Crystal record: Ni3Ag2Cu (P3m1)

This crystal was modelled from Co3Ag2Cu (P3m1; itself made from Co by substitution) by replacing Co by Ni.

How was it computed?
PBE: plane-wave DFT (VASP), gave the structure
PET-OMat-S: machine-learned potential, relaxed for itself

Computing times, on virtual CPUs of a shared server
Method | k-points | One run
PBE (VASP) | 14×14×1 | 3.7 min on 16 CPUs
PET-OMat-S | n/a | under 1 s on 1 CPU
One run is the wall time to compute the 12-atom cell from scratch, at fixed geometry with those k-points, plus any analysis of its bands, orbitals and charges, which differs between methods.

The density of states is a broadened average over interpolated bands, and can be 20% or more from the value at the Fermi level itself. The spins were started parallel, and another order may lie lower.

What does the calculation predict?
Property | PBE | PET-OMat-S
Formation energy (eV/atom) | 0.202 | 0.209
Spin moment per atom (μB) | 0.27 | n/a
Volume per atom (Å³) | 13.53 | 13.36
Bulk modulus (GPa) | n/a | 139
Density of states within 0.4 eV of E_F (states/eV per atom) | 1.05 | n/a

It has no band gap in PBE, and the states at the Fermi level are mainly Ni d.

What is known of its stability?
At 0 K, PET-OMat-S finds no imaginary vibration at the zone centre. In PBE it is unstable against its elements.

Where are the atoms?
The crystal is trigonal (P3m1). Its primitive cell in POSCAR format:
Ni3Ag2Cu
1.0
-1.3452 2.3299 0
-1.3452 -2.3299 0
0 0 25.8973
Ni Cu Ag
6 2 4
Direct
0.3333 0.6667 0.0354
0.3333 0.6667 0.388
0.6667 0.3333 0.4598
0.6667 0.3333 0.6362
0.3333 0.6667 0.7091
0.6667 0.3333 0.7827
0.3333 0.6667 0.2109
0.3333 0.6667 0.8594
0.6667 0.3333 0.122
0.6667 0.3333 0.2999
0.3333 0.6667 0.5481
0.6667 0.3333 0.9486